Relaxed structures: Ge7Si3

In Ge7Si3, one Ge atom in 21 (site 4 of 7) was replaced by Al, Ga or As. All runs used one cell of 30 atoms, in which the atoms and the lattice relaxed.

Ge7Si3 (Cm), relaxed in PBE (GPAW):
{"group": "Cm", "cell": {"a": 6.943, "b": 4.011, "c": 16.514, "beta": 98.03}, "sites": [["Ge", "2a", 0.0487, 0, 0.1464], ["Ge", "2a", 0.1014, 0.5, 0.8042], ["Ge", "2a", 0.1999, 0, 0.6], ["Ge", "2a", 0.2506, 0, 0.7518], ["Ge", "2a", 0.3491, 0.5, 0.5476], ["Ge", "2a", 0.3996, 0, 0.1988], ["Ge", "2a", 0.4505, 0, 0.3511], ["Si", "2a", 0.151, 0.5, 0.9529], ["Si", "2a", 0.2999, 0.5, 0.3994], ["Si", "2a", 0.4992, 0.5, 0.9977]]}

Al substituting for Ge (site 4 of 7) in Ge7Si3 (Cm), 1 in 21, relaxed in PBE (GPAW):
30
Lattice="-0.0014 -6.953 -0.0114 -6.0194 3.4753 0.0228 2.0531 -1.1853 -16.3666" pbc="T T T"
Ge 0.042 -4.653 -13.974
Ge -1.976 -1.177 -13.955
Ge -3.976 2.289 -13.951
Ge -1.957 -5.812 -13.116
Ge -3.973 -2.353 -13.105
Ge 0.035 -2.338 -13.112
Ge -3.981 -2.338 -10.612
Ge 0.033 -2.337 -10.616
Ge -1.973 1.14 -10.612
Si 0.035 -6.973 -9.824
Si -1.972 -3.499 -9.812
Si -3.972 -0.025 -9.85
Ge 0.017 -6.961 -7.377
Ge -1.991 -3.489 -7.366
Al -3.996 -0.011 -7.403
Ge 0.033 -4.645 -6.554
Ge -1.985 -1.172 -6.546
Ge -3.988 2.292 -6.531
Ge -4.011 -4.618 -4.065
Ge -0.015 -4.647 -4.077
Ge -1.993 -1.167 -4.065
Ge -4.007 -2.311 -3.19
Ge 0.019 -2.329 -3.211
Ge -2.009 1.149 -3.19
Si -4.018 -2.312 -0.755
Si -0.002 -2.317 -0.775
Si -2.014 1.159 -0.755
Si -2.006 -3.475 -0.044
Si -4.016 0.001 -0.022
Si -0.001 -0.003 -0.044

Ga substituting for Ge (site 4 of 7) in Ge7Si3 (Cm), 1 in 21, relaxed in PBE (GPAW):
30
Lattice="-0.0012 -6.9489 -0.0114 -6.0162 3.4734 0.0228 2.0519 -1.1847 -16.3572" pbc="T T T"
Ge 0.042 -4.651 -13.965
Ge -1.974 -1.177 -13.947
Ge -3.974 2.288 -13.942
Ge -1.957 -5.81 -13.107
Ge -3.971 -2.35 -13.095
Ge 0.036 -2.337 -13.102
Ge -3.979 -2.334 -10.602
Ge 0.035 -2.337 -10.606
Ge -1.974 1.138 -10.602
Si 0.036 -6.969 -9.819
Si -1.97 -3.497 -9.807
Si -3.969 -0.025 -9.828
Ge 0.017 -6.957 -7.376
Ge -1.99 -3.486 -7.365
Ga -3.996 -0.01 -7.398
Ge 0.04 -4.637 -6.554
Ge -1.992 -1.166 -6.547
Ge -3.986 2.283 -6.531
Ge -4.009 -4.619 -4.065
Ge -0.012 -4.643 -4.076
Ge -1.995 -1.165 -4.065
Ge -4.004 -2.312 -3.191
Ge 0.017 -2.326 -3.211
Ge -2.007 1.149 -3.191
Si -4.015 -2.311 -0.756
Si -0.002 -2.315 -0.775
Si -2.012 1.158 -0.756
Si -2.005 -3.473 -0.044
Si -4.013 0 -0.024
Si -0.001 -0.002 -0.044

As substituting for Ge (site 4 of 7) in Ge7Si3 (Cm), 1 in 21, relaxed in PBE (GPAW):
30
Lattice="0.0098 -6.9864 -0.0047 -6.0651 3.5017 0.0093 2.0408 -1.1783 -16.2899" pbc="T T T"
Ge -4.015 -4.661 -13.896
Ge 0.023 -4.669 -13.9
Ge -2 -1.172 -13.899
Ge -4.02 -2.324 -13.062
Ge 0.027 -2.343 -13.066
Ge -2.013 1.153 -13.062
Ge -4.021 -2.333 -10.565
Ge 0.016 -2.336 -10.565
Ge -2.005 1.158 -10.565
Si 0.024 -6.992 -9.816
Si -2.004 -3.5 -9.812
Si -4.028 -0.001 -9.789
Ge 0.023 -6.985 -7.406
Ge -2.01 -3.503 -7.401
As -4.035 0.002 -7.336
Ge -0.035 -4.679 -6.503
Ge -4.036 -4.605 -6.498
Ge -1.962 -1.194 -6.508
Ge 0.021 -4.653 -4.019
Ge -2.021 -1.16 -4.02
Ge -4.04 2.319 -4.009
Ge -2.003 -5.819 -3.193
Ge -4.032 -2.331 -3.189
Ge -0.001 -2.326 -3.185
Si -2.009 -5.819 -0.754
Si -4.036 -2.326 -0.75
Si 0 -2.327 -0.743
Si 0.006 -6.984 -0.045
Si -2.019 -3.489 -0.041
Si -4.038 0.004 -0.044
